Crystal record: Zr2AuAg (Pmmm)

Zr2AuAg was modelled from Zr2AuZn (Pmmm) by replacing Zn by Ag.

Method
Our DFT code relaxed the cell in PBEsol, with our DFT code's soft PAW datasets, plane waves to 420 eV, Gaussian smearing of 0.1 eV. A copy was also relaxed with the hybrid HSE06 (our DFT code).

Computing times, on virtual CPUs of a shared Intel Xeon server
Method | k-points | One run
PBEsol (our DFT code) | 12×9×7 | 74 s on 1 CPU
r2SCAN (our DFT code) | 12×9×7 | 2 min on 1 CPU
OFR2 (VASP) | 12×9×7 | not given
HSE06 (our DFT code) | 10×7×6 | 1.9 min on 4 CPUs
HISS+SOC (our DFT code) | 10×7×6 | 3.5 min on 16 CPUs
One run is the wall time to compute the 4-atom cell from scratch, at fixed geometry with those k-points, plus any analysis of its bands, orbitals and charges, which differs between methods.

PBEsol: This metal's shear constants change too much with the k-mesh or smearing to give. The plasma energy is the unscreened one, from the bands' slopes on the Fermi surface, which was sampled on a fine grid of its own, and not on the k-mesh. It is not the plasmon's energy, which is shifted by transitions between bands. Among metals that have been measured, Drude fits to optical data mostly come within 10% of such values for simple and noble metals. They are up to about 40% lower for transition metals and their compounds, and lower still for strongly correlated ones. The mean over directions is a root mean square. Spin-orbit coupling can matter with Au: in tests on metals with 5d elements, it lowered the plasma energy by 5% typically and 17% at most. The resistivity is only the part that phonons cause in a perfect, ordered crystal, by the Boltzmann equation with harmonic phonons and no thermal expansion. In tests, half of 74 compounds measured 1.1 to 2 times r2SCAN's value, or 1.2 to 2.1 times PBEsol's, in part from their defects. A quarter measured more, carbides often several times as much, and a few about a third less than was computed. Spin-orbit coupling is left out, and can matter with Au: in tests with Ta, W, Re, Ir and Pt, leaving it out put the resistivity 4 to 36% low. The mean over directions is the inverse of the mean conductivity, and is near a polycrystal's value. HSE06 tends to make a metal's bands too wide and its moments too large, so a GGA is often nearer to measurement.

Structure
The crystal is orthorhombic (Pmmm). Its primitive cell in fractional coordinates:
a, b, c = 3.051, 4.169, 5.952 Å; α, β, γ = 90°, 90°, 90°
Ag 0.5 0.5 0.5
Zr 0 0 0.2457
Zr 0 0 0.7543
Au 0.5 0.5 0

Stability
At 0 K, PBEsol finds no imaginary vibration in a supercell of 96 atoms, though the machine-learned potential PET-OMat-S finds it unstable, with imaginary vibration in a supercell of 64 atoms (down to 26i cm⁻¹).

Properties
Property | Method and value
Formation energy (eV/atom) | PBEsol gives −0.312, HSE06 gives −0.217
Volume per atom (Å³) | PBEsol gives 18.92, HSE06 gives 19.66
Resistivity from phonons at 300 K (mean over directions), in μΩ cm | PBEsol gives 21.8
Drude plasma energy (mean over directions), in eV | PBEsol gives 6.42

It has no band gap in PBEsol, and the states at the Fermi level are mainly Zr d. It has none in HSE06 or HISS+SOC either. r2SCAN in our DFT code disagrees on the resistivity from phonons at 300 K (mean over directions), giving 27.3 μΩ cm.